Relaxed structures: IrPtGe2

Films of IrPtGe2 with (100) faces were cut to different thicknesses. Each has the bulk's composition, and bare surfaces. Indices refer to the conventional cell of the ordered crystal (Pmn21). The in-plane lattice was held at the bulk's, and all atoms relaxed.

IrPtGe2 (Pmn21), relaxed in LDA (VASP):
{"group": "Pmn2_1", "cell": {"a": 3.658, "b": 5.504, "c": 6.158}, "sites": [["Ge", "2a", 0, 0.4401, 0.0843], ["Ge", "2a", 0, 0.9342, 0.4138], ["Ir", "2a", 0, 0.2505, 0.6999], ["Pt", "2a", 0, 0.7524, 0.8019]]}

The (100) surface of IrPtGe2 (Pmn21), 3.7 Å film, relaxed in LDA (VASP):
8
Lattice="5.5034 0 0 0 6.1583 0 0 0 14.8295" pbc="T T F"
Ge 0 0 6.095
Ge 2.752 3.079 6.095
Pt 1.376 1.54 7.415
Ir 4.128 1.54 7.415
Ir 1.376 4.619 7.415
Pt 4.128 4.619 7.415
Ge 2.752 0 8.734
Ge 0 3.079 8.734

The (100) surface of IrPtGe2 (Pmn21), 5.5 Å film, relaxed in LDA (VASP):
12
Lattice="5.5034 0 0 0 6.1583 0 0 0 16.6591" pbc="T T F"
Ge 5.201 0.444 6.505
Ge 2.439 2.651 6.505
Pt 4.173 4.4 6.593
Ir 1.416 4.834 6.573
Pt 1.33 1.322 8.33
Ir 4.087 1.73 8.33
Ge 0.282 3.636 8.33
Ge 2.937 5.604 8.33
Pt 4.173 4.4 10.066
Ir 1.416 4.834 10.086
Ge 5.201 0.444 10.154
Ge 2.439 2.651 10.154

The (100) surface of IrPtGe2 (Pmn21), 7.3 Å film, relaxed in LDA (VASP):
16
Lattice="5.5034 0 0 0 6.1583 0 0 0 18.4886" pbc="T T F"
Ge 5.2 0.386 6.428
Ge 2.434 2.687 6.386
Pt 4.2 4.368 6.693
Ir 1.456 4.858 6.695
Ir 4.103 1.761 8.144
Pt 1.344 1.317 8.194
Ge 0.313 3.635 8.421
Ge 2.991 5.622 8.425
Ge 5.191 0.556 10.067
Ge 2.512 2.543 10.064
Pt 4.16 4.396 10.295
Ir 1.4 4.84 10.345
Pt 1.303 1.289 11.796
Ir 4.048 1.779 11.794
Ge 0.304 3.465 12.061
Ge 3.07 5.766 12.103
